Relaxed structures: PtNiSi2

In PtNiSi2, one Ni atom in 8 was replaced by Fe, Co or Zn. All runs used one cell of 32 atoms, in which the atoms and the lattice relaxed.

PtNiSi2 (Pmn21), relaxed in LDA:
{"group": "Pmn2_1", "cell": {"a": 3.477, "b": 5.3, "c": 5.717}, "sites": [["Ni", "2a", 0, 0.7533, 0.8069], ["Pt", "2a", 0, 0.2582, 0.6854], ["Si", "2a", 0, 0.4215, 0.0895], ["Si", "2a", 0, 0.9281, 0.4182]]}

Fe substituting for Ni in PtNiSi2 (Pmn21), 1 in 8, relaxed in LDA:
32
Lattice="0 5.2816 5.7477 0 -5.2748 5.7414 6.9293 -5.2782 -0.0031" pbc="T T T"
Si 3.464 -3.054 0.497
Pt 1.732 -1.389 1.057
Ni 5.173 -3.979 1.768
Si 0.034 -0.324 2.37
Si 1.732 -2.226 3.379
Si 5.192 -2.211 3.385
Pt 3.459 -3.915 3.947
Pt 6.904 -3.911 3.951
Ni 3.444 -6.564 4.618
Ni 6.928 -6.593 4.63
Ni 3.465 -1.315 4.633
Ni 0.02 3.993 4.624
Si 1.732 0.357 5.242
Si 5.19 -4.91 5.278
Si 1.732 -4.835 5.343
Si 5.204 0.368 5.281
Si 0 2.227 6.245
Si 0.022 -3.076 6.281
Si 3.443 -3.076 6.281
Pt 5.185 -6.644 6.817
Pt 5.209 -1.366 6.821
Pt 1.732 -1.338 6.82
Fe 1.732 -3.978 7.488
Ni 5.221 -3.975 7.512
Ni 1.732 1.301 7.504
Si 3.431 -5.599 8.111
Si 6.927 -5.642 8.144
Si 3.467 -0.364 8.147
Si 1.732 -2.273 9.084
Si 5.202 -2.208 9.13
Pt 3.49 -3.908 9.696
Pt 0.006 1.366 9.694

Co substituting for Ni in PtNiSi2 (Pmn21), 1 in 8, relaxed in LDA:
32
Lattice="0 5.2874 5.725 0 -5.2844 5.7222 6.9452 -5.2859 -0.0014" pbc="T T T"
Si 3.472 -3.058 0.503
Pt 1.736 -1.378 1.054
Ni 5.192 -3.984 1.76
Si 0.02 -0.351 2.374
Si 1.736 -2.226 3.372
Si 5.205 -2.221 3.375
Pt 3.466 -3.921 3.931
Pt 6.933 -3.918 3.926
Ni 3.461 -6.582 4.609
Ni 0 -1.31 4.618
Ni 3.473 -1.31 4.618
Ni 0.011 3.989 4.612
Si 1.736 0.371 5.238
Si 1.736 -4.866 5.3
Si 5.206 -4.911 5.256
Si 5.212 0.374 5.257
Si 0.001 2.229 6.228
Si 0.014 -3.075 6.257
Si 3.458 -3.075 6.257
Pt 5.205 -6.654 6.788
Pt 1.736 -1.354 6.786
Pt 5.213 -1.368 6.79
Co 1.736 -3.981 7.466
Ni 5.226 -3.983 7.484
Ni 1.736 1.302 7.479
Si 3.453 -5.635 8.096
Si 0 -0.373 8.117
Si 3.473 -0.373 8.117
Si 1.736 -2.258 9.067
Si 5.213 -2.219 9.099
Pt 3.485 -3.916 9.649
Pt 0.006 1.367 9.656

Zn substituting for Ni in PtNiSi2 (Pmn21), 1 in 8, relaxed in LDA:
32
Lattice="0 5.3046 5.7472 0 -5.3174 5.7591 7.0051 -5.311 0.0059" pbc="T T T"
Si 3.498 -3.057 0.538
Pt 1.751 -1.306 1.118
Ni 5.274 -3.998 1.762
Si 6.935 -5.755 2.476
Si 3.572 -0.444 2.47
Si 5.268 -2.263 3.382
Si 1.751 -2.245 3.404
Pt 3.514 -3.946 3.912
Pt 0.022 1.361 3.971
Ni 0 -1.306 4.647
Ni 3.503 -1.306 4.647
Ni 3.536 -6.627 4.661
Ni 6.972 -1.316 4.655
Si 1.751 -5.068 5.115
Si 5.252 -4.919 5.286
Si 1.751 0.372 5.322
Si 5.255 0.392 5.28
Si 6.931 -8.355 6.196
Si 3.577 -3.044 6.19
Si 0.005 2.247 6.286
Pt 5.255 -6.673 6.814
Pt 1.751 -1.408 6.849
Pt 5.252 -1.362 6.808
Ni 5.233 -4.004 7.515
Ni 1.751 1.322 7.515
Zn 1.751 -4.028 7.568
Si 7.003 -5.709 8.145
Si 3.505 -0.398 8.139
Si 5.239 -2.27 9.135
Si 1.751 -2.155 9.241
Pt 3.48 -3.957 9.73
Pt 6.994 -3.952 9.665
